Relaxed structures: Sr2ZrTiO6

One point defect at a time was put into Sr2ZrTiO6: O vacancy (4-fold site); Sr vacancy; Ti-on-Sr antisite. The perfect cell has 30 atoms. Its lattice was held, and the atoms relaxed.

A neutral O vacancy (4-fold site) in Sr2ZrTiO6 (I4/m), 30-atom cell, spin-polarized, relaxed in r2SCAN (VASP):
29
Lattice="-5.6508 0 0 0 -5.6508 0 -2.8254 -2.8254 12.17" pbc="T T T"
O -4.416 -3.976 0.005
O -1.223 -1.676 0.003
O -3.979 -1.239 0.064
Sr -5.651 -2.827 1.947
Sr -2.801 -5.62 1.983
O -2.749 -2.899 2.004
O -5.726 -5.564 2.11
Ti -5.62 -5.685 4.057
O -4.075 -4.514 4.057
Zr -2.874 -2.783 4.057
O -4.568 -1.675 4.057
O -1.634 -1.137 4.057
O -5.726 -5.564 6.003
Sr -2.801 -5.62 6.13
O -2.749 -2.899 6.11
Sr -5.651 -2.827 6.166
O -3.979 -6.89 8.05
O -6.874 -7.326 8.11
Zr -5.649 -5.647 8.12
O -4.416 -3.976 8.108
Ti -2.813 -2.833 8.123
O -7.327 -4.428 8.15
Sr -2.828 -5.664 10.138
Sr -5.653 -2.839 10.146
O -2.817 -2.814 10.088
O -5.643 -5.639 10.195
O -4.501 -7.254 12.133
Zr -8.474 -8.472 12.163
Ti -5.638 -5.658 12.161

A neutral O vacancy (4-fold site) in Sr2ZrTiO6 (I4/m), 30-atom cell, spin-polarized, relaxed in PBEsol (VASP):
29
Lattice="-5.6185 0 0 0 -5.6185 0 -2.8092 -2.8092 12.1268" pbc="T T T"
O -4.406 -3.931 0.002
O -1.199 -1.679 0.003
O -3.936 -1.212 0.066
Sr -5.622 -2.813 1.935
Sr -2.774 -5.584 1.979
O -2.734 -2.887 1.996
O -5.699 -5.523 2.105
Ti -5.578 -5.668 4.042
O -4.037 -4.511 4.042
Zr -2.86 -2.77 4.042
O -4.579 -1.696 4.042
O -1.638 -1.128 4.042
O -5.699 -5.523 5.979
Sr -2.774 -5.584 6.105
O -2.734 -2.887 6.089
Sr -5.622 -2.813 6.15
O -3.936 -6.831 8.018
O -6.818 -7.298 8.081
Zr -5.613 -5.612 8.089
O -7.3 -4.415 8.121
O -4.406 -3.931 8.083
Ti -2.796 -2.814 8.095
Sr -2.811 -5.63 10.101
Sr -5.62 -2.82 10.111
O -2.798 -2.794 10.052
O -5.607 -5.603 10.159
Zr -8.423 -8.421 12.122
O -4.491 -7.224 12.09
Ti -5.605 -5.623 12.116

A neutral Sr vacancy in Sr2ZrTiO6 (I4/m), 30-atom cell, spin-polarized, relaxed in r2SCAN (VASP):
{"group": "I-4", "cell": {"a": 5.651, "c": 24.34}, "sites": [["O", "4f", 0, 0.5, 0.1695], ["O", "4f", 0, 0.5, 0.5036], ["O", "4f", 0, 0.5, 0.6654], ["O", "8g", 0.1995, 0.2153, 0.2499], ["O", "8g", 0.2185, 0.2332, 0.5861], ["O", "8g", 0.2321, 0.2474, 0.9108], ["Sr", "2b", 0, 0, 0.5], ["Sr", "4e", 0, 0, 0.1636], ["Sr", "4e", 0, 0, 0.3345], ["Ti", "2c", 0, 0.5, 0.25], ["Ti", "4f", 0, 0.5, 0.5811], ["Zr", "2d", 0, 0.5, 0.75], ["Zr", "4f", 0, 0.5, 0.0802]]}

A neutral Ti-on-Sr antisite in Sr2ZrTiO6 (I4/m), 30-atom cell, spin-polarized, relaxed in r2SCAN (VASP):
30
Lattice="-5.6508 0 0 0 -5.6508 0 -2.8254 -2.8254 12.17" pbc="T T T"
Zr -5.635 -5.655 0.079
O -3.85 -1.242 0.127
O -1.003 -1.728 0.547
Sr -2.858 -5.612 1.981
O -5.69 -4.899 2.034
O -2.546 -3.152 1.973
Ti -0.59 -2.874 2.43
O -4.776 -1.87 3.457
O -1.656 -1.18 3.745
Ti -5.701 -5.633 3.985
Zr -2.993 -2.845 4.052
O -3.996 -4.642 4.221
O -1.178 -3.968 4.185
O -5.703 -5.938 6.029
O -2.959 -2.508 6.066
Sr -2.719 -5.625 6.152
Sr -5.657 -2.82 6.152
O -4.094 -4.28 7.871
O -7.006 -4.078 7.897
Zr -5.635 -5.642 8.099
Ti -2.851 -2.834 8.19
O -4.296 -7.204 8.339
O -7.203 -6.996 8.341
O -2.798 -3.139 10.115
Sr -5.742 -2.793 10.127
Sr -2.891 -5.705 10.215
O -5.465 -5.314 10.22
O -4.362 -7.229 11.852
O -7.017 -6.902 11.909
Ti -5.639 -5.663 12.141

A neutral Ti-on-Sr antisite in Sr2ZrTiO6 (I4/m), 30-atom cell, spin-polarized, relaxed in PBEsol (VASP):
30
Lattice="-5.6185 0 0 0 -5.6185 0 -2.8092 -2.8092 12.1268" pbc="T T T"
Zr -5.6 -5.62 0.077
O -3.811 -1.213 0.115
O -0.95 -1.719 0.703
O -2.581 -3.172 1.947
Sr -2.835 -5.599 1.979
O -5.644 -4.818 2.047
Ti -0.638 -2.802 2.442
O -4.69 -1.762 3.46
O -1.589 -1.221 3.684
Ti -5.641 -5.58 3.965
Zr -2.977 -2.828 4.021
O -3.965 -4.627 4.214
O -1.155 -3.967 4.185
O -5.689 -5.902 5.956
O -2.931 -2.495 6.041
Sr -2.699 -5.597 6.139
Sr -5.608 -2.801 6.143
O -4.059 -4.286 7.823
O -6.951 -4.045 7.859
Zr -5.607 -5.609 8.078
Ti -2.838 -2.822 8.14
O -4.303 -7.188 8.281
O -7.185 -6.942 8.316
Sr -2.893 -5.69 10.143
O -2.807 -3.142 10.096
Sr -5.725 -2.784 10.086
O -5.426 -5.29 10.173
O -4.352 -7.191 11.817
O -7.014 -6.859 11.843
Ti -5.636 -5.655 12.112
